Relaxed structures: TiMoTe4

In TiMoTe4, one Te atom in 24 (site 1 of 4) was replaced by Se or Bi. All runs used one cell of 36 atoms, in which the atoms and the lattice relaxed.

TiMoTe4 (P-3m1), relaxed in r2SCAN+rVV10 (VASP):
{"group": "P-3m1", "cell": {"a": 3.643, "c": 28.075}, "sites": [["Mo", "2d", "1/3", "2/3", 0.6238], ["Te", "2d", "1/3", "2/3", 0.3134], ["Te", "2d", "1/3", "2/3", 0.4389], ["Te", "2d", "1/3", "2/3", 0.8097], ["Te", "2d", "1/3", "2/3", 0.9376], ["Ti", "2d", "1/3", "2/3", 0.1263]]}

Se substituting for Te (site 1 of 4) in TiMoTe4 (P-3m1), 1 in 24, relaxed in r2SCAN+rVV10 (VASP):
{"group": "P31m", "cell": {"a": 6.292, "c": 28.036}, "sites": [["Mo", "1a", 0, 0, 0.3756], ["Mo", "2b", "1/3", "2/3", 0.3757], ["Mo", "3c", 0, 0.3334, 0.6242], ["Se", "1a", 0, 0, 0.0695], ["Te", "1a", 0, 0, 0.191], ["Te", "1a", 0, 0, 0.5614], ["Te", "1a", 0, 0, 0.6873], ["Te", "2b", "1/3", "2/3", 0.0604], ["Te", "2b", "1/3", "2/3", 0.1876], ["Te", "2b", "1/3", "2/3", 0.5613], ["Te", "2b", "1/3", "2/3", 0.6873], ["Te", "3c", 0, 0.3323, 0.939], ["Te", "3c", 0, 0.3332, 0.4385], ["Te", "3c", 0, 0.3337, 0.3126], ["Te", "3c", 0, 0.334, 0.8107], ["Ti", "1a", 0, 0, 0.8744], ["Ti", "2b", "1/3", "2/3", 0.8751], ["Ti", "3c", 0, 0.3264, 0.1236]]}

Se substituting for Te (site 1 of 4) in TiMoTe4 (P-3m1), 1 in 24, relaxed in rev-vdW-DF2 (VASP):
{"group": "P31m", "cell": {"a": 6.256, "c": 27.574}, "sites": [["Mo", "1a", 0, 0, 0.3748], ["Mo", "2b", "1/3", "2/3", 0.3749], ["Mo", "3c", 0, 0.3333, 0.6245], ["Se", "1a", 0, 0, 0.0681], ["Te", "1a", 0, 0, 0.1926], ["Te", "1a", 0, 0, 0.5598], ["Te", "1a", 0, 0, 0.6894], ["Te", "2b", "1/3", "2/3", 0.0589], ["Te", "2b", "1/3", "2/3", 0.1893], ["Te", "2b", "1/3", "2/3", 0.5598], ["Te", "2b", "1/3", "2/3", 0.6893], ["Te", "3c", 0, 0.3324, 0.9412], ["Te", "3c", 0, 0.3331, 0.4396], ["Te", "3c", 0, 0.3338, 0.31], ["Te", "3c", 0, 0.3339, 0.8094], ["Ti", "1a", 0, 0, 0.8749], ["Ti", "2b", "1/3", "2/3", 0.8755], ["Ti", "3c", 0, 0.3265, 0.1236]]}

Bi substituting for Te (site 1 of 4) in TiMoTe4 (P-3m1), 1 in 24, relaxed in r2SCAN+rVV10 (VASP):
{"group": "P31m", "cell": {"a": 6.268, "c": 28.377}, "sites": [["Bi", "1a", 0, 0, 0.0532], ["Mo", "1a", 0, 0, 0.3769], ["Mo", "2b", "1/3", "2/3", 0.3769], ["Mo", "3c", 0, 0.3333, 0.6238], ["Te", "1a", 0, 0, 0.1915], ["Te", "1a", 0, 0, 0.5614], ["Te", "1a", 0, 0, 0.6862], ["Te", "2b", "1/3", "2/3", 0.0632], ["Te", "2b", "1/3", "2/3", 0.1922], ["Te", "2b", "1/3", "2/3", 0.5614], ["Te", "2b", "1/3", "2/3", 0.6862], ["Te", "3c", 0, 0.3331, 0.8087], ["Te", "3c", 0, 0.3332, 0.3145], ["Te", "3c", 0, 0.3334, 0.4393], ["Te", "3c", 0, 0.3335, 0.9358], ["Ti", "1a", 0, 0, 0.8724], ["Ti", "2b", "1/3", "2/3", 0.8722], ["Ti", "3c", 0, 0.333, 0.1294]]}

Bi substituting for Te (site 1 of 4) in TiMoTe4 (P-3m1), 1 in 24, relaxed in rev-vdW-DF2 (VASP):
{"group": "P31m", "cell": {"a": 6.206, "c": 28.156}, "sites": [["Bi", "1a", 0, 0, 0.0508], ["Mo", "1a", 0, 0, 0.3769], ["Mo", "2b", "1/3", "2/3", 0.3769], ["Mo", "3c", 0, 0.3333, 0.6238], ["Te", "1a", 0, 0, 0.1939], ["Te", "1a", 0, 0, 0.56], ["Te", "1a", 0, 0, 0.6877], ["Te", "2b", "1/3", "2/3", 0.0617], ["Te", "2b", "1/3", "2/3", 0.1943], ["Te", "2b", "1/3", "2/3", 0.56], ["Te", "2b", "1/3", "2/3", 0.6877], ["Te", "3c", 0, 0.3331, 0.3131], ["Te", "3c", 0, 0.3332, 0.8067], ["Te", "3c", 0, 0.3333, 0.9368], ["Te", "3c", 0, 0.3334, 0.4407], ["Ti", "1a", 0, 0, 0.8719], ["Ti", "2b", "1/3", "2/3", 0.8716], ["Ti", "3c", 0, 0.3333, 0.1303]]}
